Computed properties of Hg3S2Se (R3m)

This crystal was built from Zn3S2Se (R3m; itself made from ZnS by substitution) by replacing Zn by Hg.

How was it computed?
We optimised the atoms and lattice with plane-wave r2SCAN in our DFT code, keeping the symmetry. For comparison we relaxed it with PBEsol (our DFT code).

Computing times, on virtual CPUs of a shared AMD EPYC server
Method | k-points | One run
r2SCAN (our DFT code) | 7×7×7 | 2.6 min on 2 CPUs
PBEsol (our DFT code) | 7×7×7 | 2.4 min on 1 CPU
HSE06 (our DFT code) | 4×4×4 | 2.1 min on 4 CPUs
One run is the wall time to compute the 12-atom cell from scratch, at fixed geometry with those k-points, plus any analysis of its bands, orbitals and charges, which differs between methods. Semilocal runs correct the energies, forces and stresses of HSE06 (our DFT code) for a coarse k-mesh, and a single run's time leaves them out.

The formation energy's elemental references include the S8 molecule. For the thermal conductivity, force constants were fitted to randomly displaced supercells, with k-meshes of their own, for the phonons' Boltzmann equation with three-phonon, four-phonon and isotope scattering. The crystal is perfect, ordered and at its 0 K volume, and conduction and scattering by electrons are left out. With PBEsol, half of about 90 measured crystals came within a fifth and nine in ten within a factor of 1.7, not counting the softest and most anharmonic, for which no value is given. Heat that tunnels between modes is added, by Wigner's formula. Where a gap was too narrow for Born charges, long-range dipole forces are left out, which in tests changed a value by up to about 10%. A random alloy can conduct several times less than an ordered one, and tens of times less if its masses differ widely.

Where are the atoms?
The crystal is trigonal (R3m). Its primitive cell in POSCAR format:
Hg3S2Se
1.0
2.1247 3.68 0
-2.1247 3.68 0
0 -2.4533 20.8625
S Hg Se
4 6 2
Direct
0.4011 0.4011 0.2033
0.9596 0.9596 0.8789
0.6804 0.6804 0.0412
0.1804 0.1804 0.5413
0.442 0.442 0.326
0.8341 0.8341 0.5023
0.6134 0.6134 0.8402
0.7215 0.7215 0.1645
0.0008 0.0008 0.0024
0.2213 0.2213 0.6639
0.5706 0.5706 0.7118
0.7914 0.7914 0.3741

What is known of its stability?
At 0 K, r2SCAN finds no imaginary vibration at the zone centre.

What does the calculation predict?
Formation energy (eV/atom): r2SCAN gives −0.230, PBEsol gives −0.196
Volume per atom (Å³): r2SCAN gives 27.19, PBEsol gives 26.49
Mean lattice thermal conductivity at 300 K (W/(m K)): PBEsol gives 0.8
Bulk modulus (GPa): PBEsol gives 57

It has no band gap in r2SCAN. HLE16 in the program VASP disagrees on the band gap, giving 0.25 eV.